Relaxed structures: MgZnO2

Shear strain was applied to MgZnO2 between [0001] and [11-20]. The strain is the decrease of the right angle between them, in hundredths of a radian. Indices refer to the conventional cell of the ordered crystal (R-3m). On the cubic axes of the simpler crystal in which Mg and Zn aren't told apart, [0001] is of the type <111> and [11-20] is of the type <110>. Only the atoms relaxed in the strained cells.

MgZnO2 (R-3m), relaxed in mBEEF (VASP):
{"group": "R-3m", "cell": {"a": 3.014, "c": 14.654}, "sites": [["Mg", "3a", 0, 0, 0], ["O", "6c", 0, 0, 0.253], ["Zn", "3b", 0, 0, 0.5]]}

MgZnO2 (R-3m), +1.8% shear strain between [0001] and [11-20], relaxed in r2SCAN (VASP):
{"group": "P-1", "cell": {"a": 3.001, "b": 3.001, "c": 5.149, "alpha": 89.51, "beta": 73.57, "gamma": 60.0}, "sites": [["Mg", "1a", 0, 0, 0], ["O", "2i", 0.4914, 0.2559, 0.758], ["Zn", "1g", 0, 0.5, 0.5]]}

MgZnO2 (R-3m), +1.8% shear strain between [0001] and [11-20], relaxed in PBEsol (Quantum ESPRESSO):
{"group": "P-1", "cell": {"a": 3.006, "b": 3.006, "c": 5.146, "alpha": 89.51, "beta": 73.53, "gamma": 60.0}, "sites": [["Mg", "1a", 0, 0, 0], ["O", "2i", 0.4921, 0.2557, 0.7567], ["Zn", "1g", 0, 0.5, 0.5]]}

MgZnO2 (R-3m), +1.8% shear strain between [0001] and [11-20], relaxed in mBEEF (VASP):
{"group": "P-1", "cell": {"a": 3.014, "b": 3.014, "c": 5.16, "alpha": 89.51, "beta": 73.53, "gamma": 60.0}, "sites": [["Mg", "1a", 0, 0, 0], ["O", "2i", 0.4905, 0.2565, 0.7591], ["Zn", "1g", 0, 0.5, 0.5]]}

MgZnO2 (R-3m), +3.6% shear strain between [0001] and [11-20], relaxed in r2SCAN (VASP):
{"group": "P-1", "cell": {"a": 3.001, "b": 3.001, "c": 5.124, "alpha": 89.02, "beta": 74.0, "gamma": 60.01}, "sites": [["Mg", "1a", 0, 0, 0], ["O", "2i", 0.488, 0.2592, 0.7581], ["Zn", "1g", 0, 0.5, 0.5]]}

MgZnO2 (R-3m), +3.6% shear strain between [0001] and [11-20], relaxed in PBEsol (Quantum ESPRESSO):
{"group": "P-1", "cell": {"a": 3.006, "b": 3.006, "c": 5.121, "alpha": 89.02, "beta": 73.95, "gamma": 60.01}, "sites": [["Mg", "1a", 0, 0, 0], ["O", "2i", 0.4884, 0.2592, 0.7569], ["Zn", "1g", 0, 0.5, 0.5]]}

MgZnO2 (R-3m), +3.6% shear strain between [0001] and [11-20], relaxed in mBEEF (VASP):
{"group": "P-1", "cell": {"a": 3.014, "b": 3.014, "c": 5.135, "alpha": 89.02, "beta": 73.96, "gamma": 60.01}, "sites": [["Mg", "1a", 0, 0, 0], ["O", "2i", 0.4871, 0.26, 0.7593], ["Zn", "1g", 0, 0.5, 0.5]]}

MgZnO2 (R-3m), +5.4% shear strain between [0001] and [11-20], relaxed in r2SCAN (VASP):
{"group": "P-1", "cell": {"a": 3.001, "b": 3.001, "c": 5.1, "alpha": 88.53, "beta": 74.43, "gamma": 60.02}, "sites": [["Mg", "1a", 0, 0, 0], ["O", "2i", 0.4844, 0.2626, 0.7584], ["Zn", "1g", 0, 0.5, 0.5]]}

MgZnO2 (R-3m), +5.4% shear strain between [0001] and [11-20], relaxed in PBEsol (Quantum ESPRESSO):
{"group": "P-1", "cell": {"a": 3.006, "b": 3.006, "c": 5.096, "alpha": 88.53, "beta": 74.38, "gamma": 60.02}, "sites": [["Mg", "1a", 0, 0, 0], ["O", "2i", 0.4846, 0.2627, 0.7572], ["Zn", "1g", 0, 0.5, 0.5]]}

MgZnO2 (R-3m), +5.4% shear strain between [0001] and [11-20], relaxed in mBEEF (VASP):
{"group": "P-1", "cell": {"a": 3.014, "b": 3.014, "c": 5.11, "alpha": 88.53, "beta": 74.39, "gamma": 60.02}, "sites": [["Mg", "1a", 0, 0, 0], ["O", "2i", 0.4838, 0.2633, 0.7596], ["Zn", "1g", 0, 0.5, 0.5]]}
